Relaxed structures: GaAl3P3As

In GaAl3P3As, one Ga atom in 4 was replaced by Cd, Sn or Hg. All runs used one cell of 32 atoms, in which the atoms and the lattice relaxed.

GaAl3P3As (Pmm2), relaxed in PBE (VASP):
{"group": "Pmm2", "cell": {"a": 3.932, "b": 3.935, "c": 11.118}, "sites": [["Al", "1b", 0, 0.5, 0.5023], ["Al", "1b", 0, 0.5, 0.993], ["Al", "1c", 0.5, 0, 0.2571], ["As", "1d", 0.5, 0.5, 0.1251], ["Ga", "1c", 0.5, 0, 0.7474], ["P", "1a", 0, 0, 0.3798], ["P", "1a", 0, 0, 0.871], ["P", "1d", 0.5, 0.5, 0.6242]]}

Cd substituting for Ga in GaAl3P3As (Pmm2), 1 in 4, relaxed in PBE (VASP):
{"group": "Fmm2", "cell": {"a": 7.853, "b": 15.836, "c": 22.424}, "sites": [["Al", "4a", 0, 0, 0.4964], ["Al", "4a", 0, 0, 0.9964], ["Al", "8c", 0, 0.2493, 0.996], ["Al", "16e", 0.2478, 0.1258, 0.3744], ["Al", "16e", 0.2494, 0.1267, 0.6278], ["As", "8b", 0.25, 0.25, 0.0612], ["As", "8d", 0.2498, 0, 0.5631], ["Cd", "4a", 0, 0, 0.7496], ["Ga", "4a", 0, 0, 0.2503], ["Ga", "8c", 0, 0.2482, 0.2507], ["P", "8b", 0.25, 0.25, 0.313], ["P", "8c", 0, 0.1239, 0.1893], ["P", "8c", 0, 0.1245, 0.9352], ["P", "8c", 0, 0.1261, 0.4367], ["P", "8c", 0, 0.1329, 0.6866], ["P", "8d", 0.2369, 0, 0.3174]]}

Sn substituting for Ga in GaAl3P3As (Pmm2), 1 in 4, relaxed in PBE (VASP):
{"group": "Fmm2", "cell": {"a": 7.92, "b": 15.801, "c": 22.316}, "sites": [["Al", "4a", 0, 0, 0.4962], ["Al", "4a", 0, 0, 0.9959], ["Al", "8c", 0, 0.2495, 0.9963], ["Al", "16e", 0.2471, 0.1257, 0.1272], ["Al", "16e", 0.2478, 0.1269, 0.3757], ["As", "8b", 0.25, 0.25, 0.0616], ["As", "8d", 0.2498, 0, 0.0621], ["Ga", "4a", 0, 0, 0.2494], ["Ga", "8c", 0, 0.2475, 0.2516], ["P", "8b", 0.25, 0.25, 0.3129], ["P", "8c", 0, 0.1247, 0.189], ["P", "8c", 0, 0.1248, 0.9349], ["P", "8c", 0, 0.1259, 0.4363], ["P", "8c", 0, 0.1327, 0.6854], ["P", "8d", 0.2322, 0, 0.3172], ["Sn", "4a", 0, 0, 0.7521]]}

Hg substituting for Ga in GaAl3P3As (Pmm2), 1 in 4, relaxed in PBE (VASP):
{"group": "Fmm2", "cell": {"a": 7.853, "b": 15.834, "c": 22.418}, "sites": [["Al", "4a", 0, 0, 0.4965], ["Al", "4a", 0, 0, 0.9965], ["Al", "8c", 0, 0.2493, 0.9961], ["Al", "16e", 0.248, 0.126, 0.3745], ["Al", "16e", 0.2498, 0.1265, 0.6277], ["As", "8b", 0.25, 0.25, 0.0613], ["As", "8d", 0.2497, 0, 0.563], ["Ga", "4a", 0, 0, 0.25], ["Ga", "8c", 0, 0.2482, 0.2509], ["Hg", "4a", 0, 0, 0.7494], ["P", "8b", 0.25, 0.25, 0.313], ["P", "8c", 0, 0.124, 0.1893], ["P", "8c", 0, 0.1245, 0.9353], ["P", "8c", 0, 0.1261, 0.4367], ["P", "8c", 0, 0.1329, 0.6865], ["P", "8d", 0.2369, 0, 0.3173]]}
